Relaxed structures from a DFT study of B on P's site in AlP (F-43m)

They can include metastable forms, forms that only their symmetry keeps from distorting, and reference structures, such as a clean host or a free molecule. Many lattices were held, and may come from another functional.

A supercell with the defect (32 Al, 1 B and 31 P atoms, charge -2), relaxed in r2SCAN:
64
Lattice="0 10.945 0 -10.945 0 0 0 0 10.945" pbc="T T T"
Al -5.499 0.002 0.001
Al -2.709 2.735 0.001
Al -10.943 5.446 0.001
Al -5.489 5.456 0.014
Al -8.21 8.236 0.001
Al -2.719 8.226 0.014
Al -10.768 0.177 0.176
Al -8.385 2.56 0.176
P -6.868 4.077 1.347
P -1.342 9.603 1.347
B -9.577 1.368 1.369
P -4.105 1.368 1.369
P -1.342 4.077 1.391
P -9.577 6.84 1.369
P -4.105 6.84 1.369
P -6.868 9.603 1.39
Al -8.385 0.177 2.559
Al -10.768 2.56 2.559
Al -2.709 0.002 2.734
Al -5.499 2.735 2.734
Al -8.21 5.446 2.734
Al -2.719 5.456 2.722
Al -10.943 8.236 2.734
Al -5.489 8.226 2.722
P -6.868 1.346 4.078
P -1.342 1.39 4.078
P -9.599 4.077 4.078
P -4.104 4.1 4.101
P -6.845 6.841 4.101
P -1.365 6.839 4.101
P -9.556 9.603 4.078
P -4.106 9.58 4.101
Al -10.943 0.002 5.445
Al -8.21 2.735 5.445
Al -5.489 0.015 5.455
Al -2.719 2.723 5.455
Al -10.93 5.456 5.455
Al -5.476 5.469 5.468
Al -8.222 8.226 5.455
Al -2.732 8.213 5.468
P -9.577 1.368 6.841
P -4.105 1.368 6.841
P -6.845 4.1 6.842
P -1.365 4.1 6.84
P -9.577 6.84 6.841
P -4.105 6.84 6.841
P -6.845 9.58 6.84
P -1.365 9.58 6.842
Al -8.21 0.002 8.235
Al -2.719 0.015 8.225
Al -10.943 2.735 8.235
Al -5.489 2.723 8.225
Al -8.222 5.456 8.225
Al -2.732 5.469 8.212
Al -10.93 8.226 8.225
Al -5.476 8.213 8.212
P -1.342 1.346 9.604
P -6.868 1.39 9.604
P -9.555 4.077 9.604
P -4.106 4.1 9.581
P -6.845 6.839 9.581
P -1.365 6.841 9.581
P -9.599 9.603 9.604
P -4.104 9.58 9.581

A supercell with the defect (108 Al, 1 B and 107 P atoms, charge -2), relaxed in r2SCAN:
216
Lattice="0 16.4175 0 -16.4175 0 0 0 0 16.4175" pbc="T T T"
Al -10.985 0 0
Al -5.461 0.006 0.005
Al -8.22 2.73 0.006
Al -2.696 2.736 0
Al -10.973 5.445 0.017
Al 0 5.433 0
Al -5.467 5.467 0.001
Al -13.687 8.197 0.006
Al -8.213 8.204 0.004
Al -2.731 8.203 0.001
Al -5.468 10.95 0.003
Al -16.412 10.957 0.005
Al -10.95 10.951 0.001
Al -13.681 13.721 0
Al -8.214 13.687 0.001
Al -2.709 13.709 0.016
Al -16.237 0.181 0.178
Al -13.863 2.555 0.181
P -12.344 4.073 1.346
P -1.337 15.08 1.344
B -15.051 1.367 1.37
P -9.592 1.368 1.368
P -4.09 1.368 1.368
P -6.841 4.101 1.368
P -1.339 4.075 1.391
P -15.05 6.826 1.368
P -9.584 6.834 1.365
P -4.099 6.835 1.372
P -12.316 9.577 1.368
P -6.841 9.577 1.368
P -1.365 9.577 1.368
P -15.049 12.328 1.368
P -9.583 12.319 1.372
P -4.098 12.32 1.364
P -12.343 15.079 1.391
P -6.841 15.052 1.368
Al -13.86 0.18 2.556
Al -16.237 2.558 2.556
Al -8.22 0.006 2.73
Al -2.695 0.001 2.735
Al -10.985 2.736 2.736
Al -5.461 2.731 2.73
Al -13.682 5.433 2.736
Al -2.709 5.446 2.72
Al -8.215 5.467 2.735
Al -16.412 8.198 2.73
Al -10.95 8.203 2.735
Al -5.468 8.205 2.733
Al -8.213 10.949 2.733
Al -13.687 10.957 2.73
Al -2.73 10.952 2.735
Al -10.972 13.708 2.72
Al -5.466 13.687 2.735
Al 0.001 13.722 2.735
P -12.343 1.345 4.075
P -6.841 1.368 4.101
P -1.337 1.392 4.074
P -15.073 4.075 4.075
P -9.582 4.1 4.1
P -4.099 4.103 4.102
P -12.318 6.835 4.1
P -6.841 6.839 4.103
P -1.366 6.835 4.102
P -15.049 9.577 4.101
P -9.579 9.577 4.103
P -4.102 9.577 4.103
P -12.315 12.319 4.102
P -6.84 12.315 4.103
P -1.363 12.319 4.099
P -15.025 15.08 4.074
P -9.582 15.051 4.102
P -4.098 15.055 4.099
Al -10.972 0.017 5.446
Al 0.001 0.001 5.431
Al -13.681 2.736 5.432
Al -2.709 2.72 5.445
Al -16.401 5.446 5.446
Al -13.697 13.709 5.445
Al -5.466 0.001 5.467
Al -8.214 2.735 5.467
Al -10.95 5.468 5.468
Al -5.467 5.466 5.466
Al -13.682 8.203 5.467
Al -8.21 8.207 5.469
Al -2.73 8.204 5.466
Al -5.471 10.947 5.469
Al -10.951 10.95 5.466
Al 0.001 10.952 5.467
Al -8.214 13.688 5.466
Al -2.731 13.687 5.467
P -15.049 1.368 6.826
P -9.583 1.365 6.835
P -4.098 1.372 6.834
P -12.318 4.1 6.836
P -6.841 4.103 6.839
P -1.366 4.103 6.835
P -15.053 6.835 6.835
P -9.578 6.84 6.84
P -4.103 6.839 6.839
P -12.315 9.577 6.839
P -6.84 9.577 6.84
P -1.366 9.577 6.839
P -15.046 12.32 6.834
P -9.578 12.315 6.839
P -4.103 12.315 6.839
P -12.315 15.051 6.835
P -6.84 15.051 6.839
P -1.363 15.055 6.835
Al -13.687 0.006 8.197
Al -8.213 0.003 8.204
Al -2.73 0.001 8.202
Al -16.412 2.731 8.197
Al -10.95 2.735 8.203
Al -5.468 2.733 8.204
Al -13.682 5.467 8.203
Al -8.21 5.469 8.208
Al -2.73 5.466 8.203
Al -16.414 8.205 8.204
Al -10.948 8.207 8.208
Al -5.471 8.207 8.207
Al -13.685 10.95 8.204
Al -8.21 10.947 8.207
Al -2.733 10.947 8.207
Al -10.951 13.688 8.203
Al -5.471 13.685 8.207
Al 0.001 13.687 8.202
P -12.316 1.368 9.577
P -6.841 1.368 9.577
P -1.365 1.368 9.577
P -15.05 4.101 9.577
P -9.579 4.103 9.578
P -4.103 4.103 9.577
P -12.315 6.838 9.578
P -6.841 6.84 9.577
P -1.367 6.839 9.577
P -15.049 9.577 9.577
P -9.578 9.577 9.577
P -4.103 9.577 9.577
P -12.315 12.315 9.577
P -6.84 12.314 9.577
P -1.366 12.315 9.577
P -15.049 15.052 9.577
P -9.579 15.051 9.577
P -4.102 15.051 9.577
Al -5.468 0.003 10.949
Al -8.213 2.733 10.95
Al -5.471 5.469 10.947
Al -13.685 8.204 10.95
Al -8.211 8.207 10.947
Al -2.733 8.207 10.946
Al -16.414 10.949 10.949
Al -10.948 10.946 10.947
Al -5.471 10.947 10.947
Al -8.21 13.684 10.946
Al -2.73 13.688 10.95
Al -16.412 0.006 10.956
Al -10.95 0.001 10.951
Al -13.687 2.73 10.957
Al -2.731 2.735 10.95
Al -10.952 5.465 10.951
Al 0.001 5.467 10.951
Al -13.682 13.687 10.95
P -15.05 1.368 12.328
P -9.584 1.371 12.32
P -4.099 1.365 12.319
P -12.316 4.102 12.32
P -6.841 4.103 12.315
P -1.364 4.1 12.318
P -15.046 6.834 12.32
P -9.579 6.839 12.315
P -4.104 6.84 12.314
P -12.315 9.576 12.315
P -6.841 9.577 12.314
P -1.367 9.577 12.315
P -15.053 12.319 12.319
P -9.578 12.314 12.314
P -4.103 12.315 12.314
P -12.318 15.054 12.318
P -6.841 15.051 12.315
P -1.366 15.051 12.319
Al -13.682 0 13.721
Al -8.215 0.001 13.687
Al -2.709 0.017 13.708
Al -10.973 2.719 13.709
Al -5.467 2.735 13.687
Al 0 2.736 13.721
Al -13.699 5.445 13.709
Al -8.215 5.465 13.688
Al -2.732 5.468 13.686
Al -10.952 8.203 13.688
Al -5.471 8.207 13.685
Al 0.001 8.203 13.687
Al -8.21 10.946 13.685
Al -13.682 10.951 13.687
Al -2.73 10.95 13.688
Al -16.401 13.708 13.708
Al -10.95 13.686 13.686
Al -5.467 13.688 13.688
P -1.339 1.345 15.079
P -12.344 1.39 15.08
P -6.841 1.368 15.053
P -15.027 4.073 15.08
P -9.584 4.102 15.052
P -4.1 4.1 15.054
P -12.316 6.834 15.052
P -6.841 6.838 15.051
P -1.364 6.835 15.054
P -15.05 9.577 15.053
P -9.579 9.576 15.051
P -4.103 9.577 15.051
P -12.318 12.318 15.054
P -6.841 12.315 15.051
P -1.366 12.319 15.051
P -15.073 15.079 15.079
P -9.582 15.054 15.054
P -4.099 15.051 15.051

A supercell with the defect (32 Al, 1 B and 31 P atoms, charge -2), relaxed in HSE06 with r2SCAN's correction to the forces for the k-mesh:
64
Lattice="0 10.9393 0 -10.9393 0 0 0 0 10.9393" pbc="T T T"
Al -5.496 0.003 0.001
Al -2.707 2.733 0.001
Al -10.937 5.443 0.001
Al -5.485 5.454 0.013
Al -8.206 8.232 0.001
Al -2.718 8.221 0.013
Al -10.762 0.177 0.177
Al -8.381 2.559 0.176
P -6.864 4.075 1.344
P -1.341 9.598 1.345
B -9.572 1.367 1.368
P -4.103 1.367 1.368
P -1.341 4.075 1.391
P -9.572 6.837 1.368
P -4.103 6.837 1.368
P -6.865 9.599 1.391
Al -8.381 0.177 2.557
Al -10.762 2.558 2.557
Al -2.708 0.002 2.733
Al -5.496 2.734 2.732
Al -8.206 5.443 2.732
Al -2.718 5.453 2.72
Al -10.937 8.232 2.733
Al -5.486 8.222 2.72
P -6.865 1.344 4.075
P -1.341 1.39 4.076
P -9.596 4.074 4.075
P -4.102 4.098 4.099
P -6.841 6.837 4.099
P -1.364 6.836 4.099
P -9.55 9.598 4.076
P -4.104 9.575 4.099
Al -10.937 0.002 5.442
Al -8.206 2.733 5.442
Al -5.486 0.015 5.453
Al -2.718 2.722 5.453
Al -10.925 5.453 5.453
Al -5.473 5.466 5.465
Al -8.218 8.221 5.453
Al -2.73 8.209 5.465
P -9.572 1.367 6.838
P -4.103 1.367 6.838
P -6.841 4.098 6.838
P -1.364 4.098 6.837
P -9.573 6.837 6.838
P -4.103 6.836 6.838
P -6.841 9.575 6.837
P -1.364 9.575 6.838
Al -8.206 0.003 8.231
Al -2.718 0.015 8.221
Al -10.937 2.734 8.231
Al -5.485 2.722 8.22
Al -8.217 5.454 8.22
Al -2.73 5.466 8.208
Al -10.925 8.222 8.221
Al -5.473 8.209 8.208
P -1.341 1.344 9.6
P -6.864 1.39 9.599
P -9.549 4.075 9.599
P -4.103 4.098 9.576
P -6.841 6.836 9.576
P -1.364 6.837 9.576
P -9.595 9.599 9.6
P -4.102 9.575 9.576

A supercell with the defect (32 Al, 1 B and 31 P atoms, charge -2), relaxed in PBEsol with r2SCAN's correction to the forces for the k-mesh:
64
Lattice="0 10.9427 0 -10.9427 0 0 0 0 10.9427" pbc="T T T"
Al -5.499 0.002 0.002
Al -2.707 2.734 0.002
Al -10.94 5.443 0.002
Al -5.488 5.455 0.014
Al -8.209 8.236 0.002
Al -2.719 8.224 0.014
Al -10.764 0.179 0.176
Al -8.385 2.558 0.178
P -6.87 4.072 1.342
P -1.338 9.605 1.34
B -9.576 1.367 1.369
P -4.104 1.367 1.368
P -1.339 4.073 1.396
P -9.575 6.839 1.368
P -4.104 6.839 1.368
P -6.869 9.604 1.396
Al -8.383 0.179 2.557
Al -10.764 2.56 2.557
Al -2.706 0.003 2.732
Al -5.499 2.734 2.733
Al -8.209 5.443 2.733
Al -2.719 5.456 2.721
Al -10.939 8.237 2.732
Al -5.487 8.224 2.721
P -6.869 1.34 4.075
P -1.338 1.396 4.073
P -9.603 4.073 4.075
P -4.104 4.099 4.1
P -6.844 6.839 4.1
P -1.363 6.84 4.099
P -9.547 9.605 4.073
P -4.103 9.579 4.099
Al -10.939 0.003 5.441
Al -8.209 2.734 5.443
Al -5.487 0.014 5.455
Al -2.719 2.722 5.455
Al -10.928 5.456 5.455
Al -5.475 5.467 5.467
Al -8.221 8.224 5.454
Al -2.731 8.212 5.466
P -9.575 1.367 6.84
P -4.104 1.368 6.84
P -6.844 4.099 6.84
P -1.364 4.099 6.84
P -9.575 6.839 6.84
P -4.104 6.839 6.839
P -6.844 9.578 6.84
P -1.363 9.579 6.839
Al -8.209 0.002 8.235
Al -2.719 0.014 8.222
Al -10.94 2.734 8.235
Al -5.488 2.721 8.223
Al -8.221 5.455 8.223
Al -2.731 5.467 8.211
Al -10.928 8.224 8.222
Al -5.475 8.211 8.211
P -1.339 1.34 9.605
P -6.87 1.394 9.606
P -9.549 4.072 9.606
P -4.105 4.099 9.58
P -6.844 6.838 9.58
P -1.364 6.839 9.579
P -9.603 9.604 9.605
P -4.104 9.578 9.579
